Computed properties of Rh2ZnIn2 (P4/mbm)

The starting structure is a calculated one from the Alexandria database (agm003030178).

The geometry is from r2SCAN (our DFT code, 500 eV cutoff) under symmetry constraints. Single-point runs followed with the hybrid HSE06 (our DFT code). Values from PBEsol (our DFT code) and the machine-learned potential SevenNet-l3i5 follow a separate relaxation.

Computing times, on virtual CPUs of a shared AMD EPYC server
Method | k-points | One run
r2SCAN (our DFT code) | 5×5×8 | 44 s on 1 CPU
r2SCAN (VASP) | 5×5×8 | not given
PBEsol (our DFT code) | 5×5×8 | 30 s on 1 CPU
r2SCAN+SOC (our DFT code) | 5×5×8 | 55 s on 2 CPUs
HSE06 (our DFT code) | 5×5×8 | 56 s on 6 CPUs
SevenNet-l3i5 | n/a | under 1 s on 1 CPU
One run is the wall time to compute the 10-atom cell from scratch, at fixed geometry with those k-points, plus any analysis of its bands, orbitals and charges, which differs between methods.

HSE06 tends to make a metal's bands too wide and its moments too large, so a GGA is often nearer to measurement. The density of states is a broadened average over interpolated bands, and can be 20% or more from the value at the Fermi level itself.

Property | r2SCAN | HSE06 | PBEsol | SevenNet-l3i5
Formation energy (eV/atom) | −0.437 | n/a | −0.360 | −0.376
Volume per atom (Å³) | 17.20 | n/a | 16.94 | 17.85
Bulk modulus (GPa) | n/a | n/a | 145 | 119
Density of states at E_F (states/eV per atom) | 0.39 | 0.30 | 0.41 | n/a
Shear modulus (GPa) | n/a | n/a | 49 | 18
Debye temperature from elasticity (K) | n/a | n/a | 291 | 179
Highest phonon at Γ (cm⁻¹) | n/a | n/a | 256 | 203

It has no band gap in r2SCAN. It has none in HSE06 either.

At 0 K, PBEsol finds no imaginary vibration at the zone centre, though SevenNet-l3i5 finds it unstable, with imaginary vibration in a supercell of 80 atoms (down to 31i cm⁻¹).

The crystal is tetragonal (P4/mbm). Its primitive cell in POSCAR format:
Rh2ZnIn2
1.0
6.5317 0 0
0 6.5317 0
0 0 4.0317
Zn Rh In
2 4 4
Direct
0 0 0
0.5 0.5 0
0.1481 0.6481 0
0.8519 0.3519 0
0.3519 0.1481 0
0.6481 0.8519 0
0.34 0.84 0.5
0.66 0.16 0.5
0.16 0.34 0.5
0.84 0.66 0.5